Relaxed structures: Ni3Sb4

Films of Ni3Sb4 with (001) faces were cut to different thicknesses. Each has the bulk's composition, and bare surfaces. The in-plane lattice was held at the bulk's, and all atoms relaxed.

The (001) surface of Ni3Sb4 (C2/m), 5.2 Å film, relaxed in PBEsol (VASP):
7
Lattice="4.0026 0 0 -2.0013 6.0996 0 0 0 16.418" pbc="T T F"
Sb 0 0.522 6.511
Sb 0 3.51 7.012
Ni 2.001 1.984 7.502
Ni 2.001 4.659 8.209
Ni 0 1.234 8.916
Sb 0 5.808 9.406
Sb 2.001 2.696 9.907

The (001) surface of Ni3Sb4 (C2/m), 10.4 Å film, relaxed in PBEsol (VASP):
14
Lattice="4.0026 0 0 -2.0013 6.0996 0 0 0 21.6429" pbc="T T F"
Sb 2.001 5.584 6.597
Sb 0 2.494 6.783
Ni 2.001 0.916 7.551
Ni 2.001 3.547 8.164
Ni 0 0.088 9.145
Sb 0 4.569 9.327
Sb 2.001 1.727 9.879
Sb 0 0.051 11.764
Sb 0 3.308 12.316
Ni 2.001 1.69 12.498
Ni 2.001 4.33 13.479
Ni 0 0.861 14.092
Sb 0 5.384 14.86
Sb 2.001 2.293 15.046

The (001) surface of Ni3Sb4 (C2/m), 15.7 Å film, relaxed in PBEsol (VASP):
21
Lattice="4.0026 0 0 -2.0013 6.0996 0 0 0 26.8678" pbc="T T F"
Sb 0 4.225 6.59
Ni 2.001 2.6 6.891
Sb 0 1.019 7.122
Ni 2.001 4.789 8.258
Sb 2.001 2.39 9.297
Sb 0 5.19 9.789
Ni 0 0.87 9.851
Ni 2.001 0.95 11.74
Sb 0 2.768 11.806
Sb 2.001 5.56 12.473
Ni 2.001 3.218 13.434
Sb 2.001 0.877 14.395
Sb 0 3.668 15.062
Ni 2.001 5.486 15.128
Ni 0 5.567 17.017
Sb 0 1.247 17.079
Sb 2.001 4.047 17.571
Ni 2.001 1.648 18.61
Sb 0 5.418 19.746
Ni 2.001 3.837 19.976
Sb 0 2.212 20.278
